Crystal record: Cr4Fe2PtNi3 (P4mm)

Cr4Fe2PtNi3 was built from Mn4Fe2PtNi3 (P4mm; itself made from NiMn by substitution) by replacing Mn by Cr.

Method
The DFT code relaxed the cell in PBEsol, with the DFT code's soft PAW datasets, plane waves to 420 eV, Gaussian smearing of 0.1 eV. A copy was also relaxed with the machine-learned potential MACE-MPA-0.

Computing times, on virtual CPUs of a shared AMD EPYC server
Method | k-points | One run
PBEsol | 12×12×3 | 2.5 min on 1 CPU
r2SCAN | 12×12×3 | 2.6 min on 1 CPU
MACE-MPA-0 | n/a | under 1 s on 1 CPU
One run is the wall time to compute the 10-atom cell from scratch, at fixed geometry with those k-points, plus any analysis of its bands, orbitals and charges, which differs between methods.

A machine-learned potential finds that this structure, once disturbed, distorts and gains at least 83 meV per atom. Bulk Cr4Fe2PtNi3 was computed with parallel spins. At its relaxed geometry under PBEsol, the lower of two antiparallel starts ends within 15 meV per magnetic atom, so the true order is left open.

Properties
Property | Method and value
Formation energy (eV/atom) | MACE-MPA-0 gives 0.119
Volume per atom (Å³) | MACE-MPA-0 gives 12.06

The hybrid HSE06 in a DFT program has no result, as its electronic state failed the program's own checks.

Stability
At 0 K, MACE-MPA-0 finds it unstable against strain. In PBEsol it is unstable against its elements.

Structure
The crystal is tetragonal (P4mm). Its primitive cell in extended XYZ format, in Å:
10
Lattice="2.937 0 0 0 2.937 0 0 0 13.1325" pbc="T T T"
Cr 0 0 0.135
Cr 0 0 2.691
Cr 0 0 5.21
Cr 0 0 7.785
Fe 1.468 1.468 3.855
Fe 1.468 1.468 6.468
Ni 1.468 1.468 1.385
Ni 1.468 1.468 8.986
Ni 1.468 1.468 12.066
Pt 0 0 10.514